Relaxed structures: Mo2SSe3

The S and Se atoms of Mo2SSe3 were arranged in different patterns on the sites that they share. All patterns used one cell of 12 atoms with 8 of these sites, and the atoms and the lattice relaxed.

Mo2SSe3 (Cm), relaxed in r2SCAN+rVV10 (VASP):
{"group": "Cm", "cell": {"a": 11.771, "b": 6.52, "c": 8.693, "beta": 131.38}, "sites": [["Mo", "2a", 0.0305, 0, 0.0061], ["Mo", "2a", 0.0342, 0.5, 0.0087], ["Mo", "4b", 0.2141, 0.2537, 0.9855], ["S", "2a", 0.0382, 0.5, 0.7358], ["S", "2a", 0.4278, 0.5, 0.1873], ["Se", "2a", 0.03, 0, 0.7147], ["Se", "2a", 0.4401, 0, 0.2125], ["Se", "4b", 0.2187, 0.2487, 0.2813], ["Se", "4b", 0.3027, 0.2493, 0.7746]]}

Mo2SSe3 (Cm), relaxed in rev-vdW-DF2 (VASP):
{"group": "Cm", "cell": {"a": 11.787, "b": 6.502, "c": 8.637, "beta": 131.63}, "sites": [["Mo", "2a", 0.4661, 0.5, 0.9912], ["Mo", "2a", 0.4699, 0, 0.9939], ["Mo", "4b", 0.2856, 0.2537, 0.0144], ["S", "2a", 0.0704, 0.5, 0.81], ["S", "2a", 0.4638, 0.5, 0.2685], ["Se", "2a", 0.0576, 0, 0.7831], ["Se", "2a", 0.4721, 0, 0.2905], ["Se", "4b", 0.1996, 0.2491, 0.2296], ["Se", "4b", 0.2789, 0.2486, 0.7134]]}

Mo2SSe3 (P1), relaxed in r2SCAN+rVV10 (VASP):
12
Lattice="0.0042 6.5232 0.0009 -0.0683 -3.2619 -5.8866 -6.5159 3.2578 -0.079" pbc="T T T"
Se -5.19 1.617 -4.952
Se -5.192 4.896 -4.961
Se -1.521 3.265 -3.952
S -1.351 -0.002 -3.945
Mo -6.528 4.877 -2.689
Mo -6.537 8.163 -2.694
Se -4.735 3.251 -2.082
Se -4.751 6.524 -2.086
S -1.762 1.634 -0.949
Se -1.916 4.889 -0.929
Mo -0.14 0.012 -0.359
Mo -0.127 3.25 -0.333

Mo2SSe3 (P1), relaxed in rev-vdW-DF2 (VASP):
12
Lattice="0.0047 6.5037 0.0011 -0.078 -3.2524 -5.8961 -6.4474 3.2476 -0.0903" pbc="T T T"
Se -5.118 1.611 -4.966
Se -5.118 4.882 -4.976
S -1.363 -0.002 -3.957
Se -1.539 3.255 -3.962
Mo -6.465 4.862 -2.707
Mo -6.474 8.138 -2.711
Se -4.655 3.24 -2.095
Se -4.67 6.504 -2.101
S -1.776 1.63 -0.953
Se -1.933 4.874 -0.93
Mo -0.142 0.012 -0.356
Mo -0.128 3.24 -0.329

Mo2SSe3 (P-1), relaxed in r2SCAN+rVV10 (VASP):
{"group": "P-1", "cell": {"a": 6.515, "b": 6.762, "c": 7.18, "alpha": 78.0, "beta": 63.61, "gamma": 61.22}, "sites": [["Mo", "2i", 0.0264, 0.19, 0.5109], ["Mo", "2i", 0.4773, 0.8107, 0.4879], ["S", "2i", 0.2016, 0.0875, 0.7632], ["Se", "2i", 0.2279, 0.5774, 0.7203], ["Se", "2i", 0.2707, 0.4241, 0.2788], ["Se", "2i", 0.3102, 0.9098, 0.2123]]}

Mo2SSe3 (P-1), relaxed in rev-vdW-DF2 (VASP):
{"group": "P-1", "cell": {"a": 6.486, "b": 6.774, "c": 7.098, "alpha": 78.15, "beta": 63.4, "gamma": 61.41}, "sites": [["Mo", "2i", 0.0266, 0.1902, 0.5107], ["Mo", "2i", 0.4774, 0.8104, 0.4881], ["S", "2i", 0.1986, 0.088, 0.7685], ["Se", "2i", 0.2261, 0.5762, 0.725], ["Se", "2i", 0.2722, 0.4255, 0.2743], ["Se", "2i", 0.3137, 0.9089, 0.2061]]}
